Relaxed structures: Mg4FeRh5

Films of Mg4FeRh5 with (101) faces were cut to different thicknesses. Each has the bulk's composition, and bare surfaces. Indices refer to the conventional cell of the ordered crystal (P4/mmm). On the cubic axes of the simpler crystal in which Mg and Fe aren't told apart, (101) is of the type {510}. The in-plane lattice was held at the bulk's, and all atoms relaxed.

The (101) surface of Mg4FeRh5 (P4/mmm), 6.0 Å film, spin-polarized, relaxed in r2SCAN:
20
Lattice="15.6941 0 0 0 3.0646 0 0 0 18.4417" pbc="T T F"
Mg 8.772 0 6.34
Mg 12.149 0 6.918
Rh 1.322 1.532 6.928
Rh 4.317 1.532 7.428
Rh 6.919 1.532 7.534
Fe 15.312 0 7.829
Rh 10.237 1.532 7.876
Mg 2.523 0 8.69
Rh 13.436 1.532 8.706
Mg 5.477 0 9.244
Mg 8.423 0 9.198
Rh 0.463 1.532 9.736
Mg 11.376 0 9.751
Fe 14.282 0 10.613
Rh 3.662 1.532 10.566
Rh 6.98 1.532 10.908
Rh 9.582 1.532 11.014
Mg 1.75 0 11.523
Rh 12.578 1.532 11.513
Mg 5.128 0 12.102

The (101) surface of Mg4FeRh5 (P4/mmm), 6.0 Å film, spin-polarized, relaxed in PBEsol:
20
Lattice="15.6329 0 0 0 3.0521 0 0 0 18.4417" pbc="T T F"
Mg 8.637 0 6.261
Mg 12.129 0 6.825
Rh 1.412 1.526 7.062
Rh 4.241 1.526 7.465
Rh 6.828 1.526 7.496
Rh 10.179 1.526 7.739
Fe 15.318 0 7.852
Rh 13.428 1.526 8.66
Mg 2.55 0 8.844
Mg 8.382 0 9.15
Mg 5.463 0 9.292
Mg 11.295 0 9.598
Rh 0.417 1.526 9.782
Fe 14.161 0 10.59
Rh 3.667 1.526 10.703
Rh 7.018 1.526 10.946
Rh 9.604 1.526 10.977
Rh 12.433 1.526 11.38
Mg 1.717 0 11.617
Mg 5.208 0 12.181

The (101) surface of Mg4FeRh5 (P4/mmm), 9.0 Å film, spin-polarized, relaxed in r2SCAN:
30
Lattice="15.6941 0 0 0 3.0646 0 0 0 21.4352" pbc="T T F"
Mg 8.907 0 6.545
Rh 1.031 1.532 6.768
Mg 12.136 0 7.122
Rh 4.396 1.532 7.223
Rh 7.023 1.532 7.63
Fe 15.16 0 7.818
Rh 10.286 1.532 8.162
Mg 2.48 0 8.345
Rh 13.411 1.532 8.894
Mg 5.395 0 9.041
Mg 8.427 0 9.404
Rh 0.527 1.532 9.571
Mg 11.481 0 10.032
Rh 3.611 1.532 10.204
Fe 14.498 0 10.718
Rh 6.651 1.532 10.718
Rh 9.69 1.532 11.231
Mg 1.82 0 11.404
Rh 12.775 1.532 11.864
Mg 4.874 0 12.031
Mg 7.907 0 12.394
Rh 15.584 1.532 12.541
Mg 10.822 0 13.09
Rh 3.015 1.532 13.273
Fe 13.835 0 13.618
Rh 6.278 1.532 13.806
Rh 8.906 1.532 14.212
Mg 1.166 0 14.313
Rh 12.27 1.532 14.668
Mg 4.395 0 14.891

The (101) surface of Mg4FeRh5 (P4/mmm), 9.0 Å film, spin-polarized, relaxed in PBEsol:
30
Lattice="15.6329 0 0 0 3.0521 0 0 0 21.4352" pbc="T T F"
Mg 8.873 0 6.566
Rh 0.929 1.526 6.791
Mg 12.114 0 7.127
Rh 4.397 1.526 7.238
Rh 7.012 1.526 7.679
Fe 15.056 0 7.847
Rh 10.267 1.526 8.188
Mg 2.465 0 8.3
Rh 13.363 1.526 8.93
Mg 5.37 0 9.049
Mg 8.418 0 9.427
Rh 0.51 1.526 9.563
Mg 11.44 0 10.055
Rh 3.575 1.526 10.177
Fe 14.441 0 10.718
Rh 6.625 1.526 10.718
Rh 9.674 1.526 11.258
Mg 1.809 0 11.38
Rh 12.739 1.526 11.873
Mg 4.831 0 12.008
Mg 7.88 0 12.386
Rh 15.52 1.526 12.505
Mg 10.785 0 13.135
Rh 2.982 1.526 13.247
Fe 13.827 0 13.588
Rh 6.237 1.526 13.756
Rh 8.852 1.526 14.198
Mg 1.136 0 14.308
Rh 12.32 1.526 14.644
Mg 4.376 0 14.869

The (101) surface of Mg4FeRh5 (P4/mmm), 12.0 Å film, spin-polarized, relaxed in r2SCAN:
40
Lattice="15.6941 0 0 0 3.0646 0 0 0 24.4287" pbc="T T F"
Mg 8.92 0 6.579
Rh 0.934 1.532 6.72
Mg 12.127 0 7.148
Rh 4.432 1.532 7.243
Rh 7.069 1.532 7.671
Fe 15.105 0 7.819
Mg 2.455 0 8.234
Rh 10.292 1.532 8.191
Rh 13.383 1.532 8.924
Mg 5.427 0 9.052
Mg 8.446 0 9.456
Rh 0.511 1.532 9.537
Mg 11.481 0 10.082
Rh 3.564 1.532 10.105
Fe 14.502 0 10.73
Rh 6.677 1.532 10.775
Mg 1.793 0 11.345
Rh 9.693 1.532 11.297
Mg 4.794 0 11.912
Rh 12.804 1.532 11.924
Mg 7.909 0 12.517
Rh 15.594 1.532 12.505
Mg 10.911 0 13.084
Rh 3.01 1.532 13.131
Fe 13.895 0 13.698
Rh 6.026 1.532 13.654
Mg 1.222 0 14.346
Rh 9.139 1.532 14.324
Rh 12.192 1.532 14.892
Mg 4.257 0 14.973
Mg 7.276 0 15.377
Rh 15.014 1.532 15.505
Mg 10.248 0 16.194
Rh 2.411 1.532 16.238
Fe 13.292 0 16.609
Rh 5.634 1.532 16.757
Rh 8.271 1.532 17.186
Mg 0.576 0 17.28
Rh 11.77 1.532 17.709
Mg 3.783 0 17.85

The (101) surface of Mg4FeRh5 (P4/mmm), 12.0 Å film, spin-polarized, relaxed in PBEsol:
40
Lattice="15.6329 0 0 0 3.0521 0 0 0 24.4287" pbc="T T F"
Mg 8.898 0 6.581
Rh 0.812 1.526 6.756
Mg 12.11 0 7.152
Rh 4.457 1.526 7.254
Rh 7.059 1.526 7.686
Fe 14.994 0 7.868
Mg 2.44 0 8.184
Rh 10.273 1.526 8.208
Rh 13.331 1.526 8.97
Mg 5.425 0 9.072
Mg 8.428 0 9.467
Rh 0.498 1.526 9.537
Mg 11.429 0 10.104
Rh 3.531 1.526 10.07
Fe 14.451 0 10.746
Rh 6.669 1.526 10.794
Mg 1.781 0 11.332
Rh 9.656 1.526 11.315
Mg 4.765 0 11.886
Rh 12.763 1.526 11.931
Mg 7.889 0 12.543
Rh 15.524 1.526 12.498
Mg 10.873 0 13.097
Rh 2.997 1.526 13.114
Rh 5.985 1.526 13.635
Fe 13.836 0 13.682
Mg 1.224 0 14.324
Rh 9.123 1.526 14.359
Rh 12.156 1.526 14.892
Mg 4.226 0 14.961
Mg 7.229 0 15.356
Rh 14.956 1.526 15.459
Mg 10.214 0 16.244
Rh 2.38 1.526 16.221
Fe 13.292 0 16.561
Rh 5.594 1.526 16.742
Rh 8.196 1.526 17.174
Mg 0.543 0 17.276
Rh 11.842 1.526 17.673
Mg 3.755 0 17.847
